Tetragonal Ge2Mg2STe3 from first principles

This crystal was derived from Pb2Sn2STe3 (P4/mmm; itself made from Pb4SSe3 by substitution) by replacing Pb by Ge, then replacing Sn by Mg.

Method
VASP relaxed the cell in r2SCAN, with PBE PAW potentials (Mg, S, Ge_d, Te), a 500 eV cutoff, Gaussian smearing of 0.1 eV. That geometry also served for the hybrid HSE06 (VASP). A copy was also relaxed with PBEsol (VASP) and the machine-learned potential SevenNet-0.

Computing times, on virtual CPUs of a shared Intel Xeon server
Method | k-points | One run
r2SCAN (VASP) | 9×9×3 | not given
r2SCAN (GPAW) | 9×9×3 | 2.7 min on 4 CPUs
PBEsol (VASP) | 9×9×3 | not given
SCAN (GPAW) | 9×9×3 | 5 min on 2 CPUs
HSE06 (VASP) | 5×5×2 | not given
SevenNet-0 | n/a | under 1 s on 1 CPU
One run is the wall time to compute the 8-atom cell from scratch, at fixed geometry with those k-points, plus any analysis of its bands, orbitals and charges, which differs between methods.

A machine-learned potential finds that this structure, once disturbed, distorts and gains at least 31 meV per atom. Spin-orbit coupling is left out of the properties listed below, though the crystal holds Te. The formation energy's elemental references include the S8 molecule.

Structure
The crystal is tetragonal (P4/mmm). Its primitive cell in fractional coordinates:
a, b, c = 4.135, 4.135, 11.549 Å; α, β, γ = 90°, 90°, 90°
S 0 0 0.5
Mg 0.5 0.5 0
Mg 0.5 0.5 0.5
Te 0.5 0.5 0.2576
Te 0 0 0
Te 0.5 0.5 0.7424
Ge 0 0 0.271
Ge 0 0 0.729

Ge has 1 S at 2.64 and 5 Te at 2.93 to 3.13 Å.

Properties
Property | r2SCAN | HSE06 | PBEsol | SevenNet-0
Band gap (eV) | 0.00 | 0.24 | 0.00 | n/a
Formation energy (eV/atom) | −0.543 | n/a | −0.513 | −0.503
Volume per atom (Å³) | 24.68 | n/a | 24.05 | 25.50
Bulk modulus (GPa) | n/a | n/a | n/a | 51

It has no band gap in r2SCAN. VdW-DF2 in the program VASP disagrees on the volume per atom, giving 27.90 Å³.

Stability
At 0 K, SevenNet-0 finds it unstable, with imaginary vibration at the zone centre (down to 155i cm⁻¹).